CdTiCTe (R3m)

This crystal was built from CdSnCTe (R3m; itself made from InAs by substitution) by replacing Sn by Ti.

How was it computed?
PBE: plane-wave DFT (VASP), gave the structure
PET-OMAD-S: machine-learned potential, relaxed for itself

Computing times, on virtual CPUs of a shared server
Method | k-points | One run
PBE (VASP) | 12×12×12 | 2.4 min on 1 CPU
PET-OMAD-S | n/a | under 1 s on 1 CPU
One run is the wall time to compute the 4-atom cell from scratch, at fixed geometry with those k-points, plus any analysis of its bands, orbitals and charges, which differs between methods.

The density of states is a broadened average over interpolated bands, and can be 20% or more from the value at the Fermi level itself. The formation energy's elemental references include diamond-cubic C. The Fermi velocity is from interpolated bands, which at times puts it 10 to 20% too low.

What does the calculation predict?
Property | Method and value
Formation energy (eV/atom) | PBE gives −0.014, PET-OMAD-S gives −0.076
Volume per atom (Å³) | PBE gives 17.83, PET-OMAD-S gives 17.00
Density of states at E_F (states/eV per atom) | PBE gives 0.44
Mean Fermi velocity (10⁵ m/s) | PBE gives 3.6

It has no band gap in PBE, and the states at the Fermi level are mainly Ti d.

What is known of its stability?
At 0 K, PET-OMAD-S finds almost no stiffness against one strain.

Where are the atoms?
The crystal is trigonal, R3m (No. 160, hexagonal axes), with a = 3.495 Å, c = 20.226 Å. Its sites are C 3a (0, 0, 0.9857); Cd 3a (0, 0, 0.7220); Ti 3a (0, 0, 0.2792); Te 3a (0, 0, 0.5131).